Relaxed structures: Ag6CdGa

In Ag6CdGa, every Ga atom was replaced by Al, Ge or In. Each began in the structure of Ag6CdGa, and the atoms and the lattice relaxed within its symmetry.

Ag6CdGa (P4/mmm), relaxed in r2SCAN (our DFT code):
{"group": "P4/mmm", "cell": {"a": 4.109, "c": 8.261}, "sites": [["Ag", "1a", 0, 0, 0], ["Ag", "1b", 0, 0, 0.5], ["Ag", "4i", 0, 0.5, 0.2561], ["Cd", "1c", 0.5, 0.5, 0], ["Ga", "1d", 0.5, 0.5, 0.5]]}

Ag6CdGa (P4/mmm), relaxed in PBEsol (our DFT code):
{"group": "P4/mmm", "cell": {"a": 4.064, "c": 8.164}, "sites": [["Ag", "1a", 0, 0, 0], ["Ag", "1b", 0, 0, 0.5], ["Ag", "4i", 0, 0.5, 0.2561], ["Cd", "1c", 0.5, 0.5, 0], ["Ga", "1d", 0.5, 0.5, 0.5]]}

Ag6CdGa (P4/mmm), relaxed in LDA (VASP):
{"group": "P4/mmm", "cell": {"a": 4.019, "c": 8.06}, "sites": [["Ag", "1a", 0, 0, 0], ["Ag", "1b", 0, 0, 0.5], ["Ag", "4i", 0, 0.5, 0.2563], ["Cd", "1c", 0.5, 0.5, 0], ["Ga", "1d", 0.5, 0.5, 0.5]]}

Ag6CdGa (P4/mmm), relaxed in OFR2 (VASP):
{"group": "P4/mmm", "cell": {"a": 4.075, "c": 8.171}, "sites": [["Ag", "1a", 0, 0, 0], ["Ag", "1b", 0, 0, 0.5], ["Ag", "4i", 0, 0.5, 0.2564], ["Cd", "1c", 0.5, 0.5, 0], ["Ga", "1d", 0.5, 0.5, 0.5]]}

Ag6CdGa (P4/mmm), relaxed in r2SCAN+SOC (our DFT code):
{"group": "P4/mmm", "cell": {"a": 4.108, "c": 8.254}, "sites": [["Ag", "1a", 0, 0, 0], ["Ag", "1b", 0, 0, 0.5], ["Ag", "4i", 0, 0.5, 0.2561], ["Cd", "1c", 0.5, 0.5, 0], ["Ga", "1d", 0.5, 0.5, 0.5]]}

Ag6CdGa (P4/mmm), relaxed in HSE06 (our DFT code) (doubtful: the k-mesh, or the interpolation on it, may be too coarse):
{"group": "P4/mmm", "cell": {"a": 4.232, "c": 7.961}, "sites": [["Ag", "1a", 0, 0, 0], ["Ag", "1b", 0, 0, 0.5], ["Ag", "4i", 0, 0.5, 0.2578], ["Cd", "1c", 0.5, 0.5, 0], ["Ga", "1d", 0.5, 0.5, 0.5]]}

Ag6CdGa (P4/mmm), relaxed in WC (SIESTA):
{"group": "P4/mmm", "cell": {"a": 4.067, "c": 8.178}, "sites": [["Ag", "1a", 0, 0, 0], ["Ag", "1b", 0, 0, 0.5], ["Ag", "4i", 0, 0.5, 0.2547], ["Cd", "1c", 0.5, 0.5, 0], ["Ga", "1d", 0.5, 0.5, 0.5]]}

Ag6CdAl (P4/mmm), relaxed in PBEsol (our DFT code):
{"group": "P4/mmm", "cell": {"a": 4.06, "c": 8.139}, "sites": [["Ag", "1a", 0, 0, 0], ["Ag", "1b", 0, 0, 0.5], ["Ag", "4i", 0, 0.5, 0.258], ["Al", "1d", 0.5, 0.5, 0.5], ["Cd", "1c", 0.5, 0.5, 0]]}

Ag6CdAl (P4/mmm), relaxed in LDA (VASP):
{"group": "P4/mmm", "cell": {"a": 4.015, "c": 8.048}, "sites": [["Ag", "1a", 0, 0, 0], ["Ag", "1b", 0, 0, 0.5], ["Ag", "4i", 0, 0.5, 0.2578], ["Al", "1d", 0.5, 0.5, 0.5], ["Cd", "1c", 0.5, 0.5, 0]]}

Ag6CdAl (P4/mmm), relaxed in r2SCAN+SOC (our DFT code):
{"group": "P4/mmm", "cell": {"a": 4.107, "c": 8.196}, "sites": [["Ag", "1a", 0, 0, 0], ["Ag", "1b", 0, 0, 0.5], ["Ag", "4i", 0, 0.5, 0.2586], ["Al", "1d", 0.5, 0.5, 0.5], ["Cd", "1c", 0.5, 0.5, 0]]}

Ag6CdAl (P4/mmm), relaxed in HSE06 (our DFT code) (doubtful: the k-mesh, or the interpolation on it, may be too coarse):
{"group": "P4/mmm", "cell": {"a": 4.224, "c": 7.931}, "sites": [["Ag", "1a", 0, 0, 0], ["Ag", "1b", 0, 0, 0.5], ["Ag", "4i", 0, 0.5, 0.2596], ["Al", "1d", 0.5, 0.5, 0.5], ["Cd", "1c", 0.5, 0.5, 0]]}

Ag6CdGe (P4/mmm), relaxed in PBEsol (our DFT code):
{"group": "P4/mmm", "cell": {"a": 4.076, "c": 8.197}, "sites": [["Ag", "1a", 0, 0, 0], ["Ag", "1b", 0, 0, 0.5], ["Ag", "4i", 0, 0.5, 0.2541], ["Cd", "1c", 0.5, 0.5, 0], ["Ge", "1d", 0.5, 0.5, 0.5]]}

Ag6CdGe (P4/mmm), relaxed in LDA (VASP):
{"group": "P4/mmm", "cell": {"a": 4.03, "c": 8.109}, "sites": [["Ag", "1a", 0, 0, 0], ["Ag", "1b", 0, 0, 0.5], ["Ag", "4i", 0, 0.5, 0.2539], ["Cd", "1c", 0.5, 0.5, 0], ["Ge", "1d", 0.5, 0.5, 0.5]]}

Ag6CdGe (P4/mmm), relaxed in r2SCAN+SOC (our DFT code):
{"group": "P4/mmm", "cell": {"a": 4.12, "c": 8.288}, "sites": [["Ag", "1a", 0, 0, 0], ["Ag", "1b", 0, 0, 0.5], ["Ag", "4i", 0, 0.5, 0.2539], ["Cd", "1c", 0.5, 0.5, 0], ["Ge", "1d", 0.5, 0.5, 0.5]]}

Ag6CdGe (P4/mmm), relaxed in HSE06 (our DFT code):
{"group": "P4/mmm", "cell": {"a": 4.138, "c": 8.418}, "sites": [["Ag", "1a", 0, 0, 0], ["Ag", "1b", 0, 0, 0.5], ["Ag", "4i", 0, 0.5, 0.2543], ["Cd", "1c", 0.5, 0.5, 0], ["Ge", "1d", 0.5, 0.5, 0.5]]}

Ag6CdIn (P4/mmm), relaxed in PBEsol (our DFT code):
{"group": "P4/mmm", "cell": {"a": 4.117, "c": 8.272}, "sites": [["Ag", "1a", 0, 0, 0], ["Ag", "1b", 0, 0, 0.5], ["Ag", "4i", 0, 0.5, 0.248], ["Cd", "1c", 0.5, 0.5, 0], ["In", "1d", 0.5, 0.5, 0.5]]}

Ag6CdIn (P4/mmm), relaxed in LDA (VASP):
{"group": "P4/mmm", "cell": {"a": 4.07, "c": 8.171}, "sites": [["Ag", "1a", 0, 0, 0], ["Ag", "1b", 0, 0, 0.5], ["Ag", "4i", 0, 0.5, 0.2482], ["Cd", "1c", 0.5, 0.5, 0], ["In", "1d", 0.5, 0.5, 0.5]]}

Ag6CdIn (P4/mmm), relaxed in OFR2 (VASP):
{"group": "P4/mmm", "cell": {"a": 4.127, "c": 8.293}, "sites": [["Ag", "1a", 0, 0, 0], ["Ag", "1b", 0, 0, 0.5], ["Ag", "4i", 0, 0.5, 0.2483], ["Cd", "1c", 0.5, 0.5, 0], ["In", "1d", 0.5, 0.5, 0.5]]}

Ag6CdIn (P4/mmm), relaxed in r2SCAN+SOC (our DFT code):
{"group": "P4/mmm", "cell": {"a": 4.168, "c": 8.341}, "sites": [["Ag", "1a", 0, 0, 0], ["Ag", "1b", 0, 0, 0.5], ["Ag", "4i", 0, 0.5, 0.2478], ["Cd", "1c", 0.5, 0.5, 0], ["In", "1d", 0.5, 0.5, 0.5]]}

Ag6CdIn (P4/mmm), relaxed in HSE06 (our DFT code) (doubtful: the k-mesh, or the interpolation on it, may be too coarse):
{"group": "P4/mmm", "cell": {"a": 4.287, "c": 8.068}, "sites": [["Ag", "1a", 0, 0, 0], ["Ag", "1b", 0, 0, 0.5], ["Ag", "4i", 0, 0.5, 0.249], ["Cd", "1c", 0.5, 0.5, 0], ["In", "1d", 0.5, 0.5, 0.5]]}

Ag6CdIn (P4/mmm), relaxed in WC (SIESTA):
{"group": "P4/mmm", "cell": {"a": 4.121, "c": 8.27}, "sites": [["Ag", "1a", 0, 0, 0], ["Ag", "1b", 0, 0, 0.5], ["Ag", "4i", 0, 0.5, 0.247], ["Cd", "1c", 0.5, 0.5, 0], ["In", "1d", 0.5, 0.5, 0.5]]}
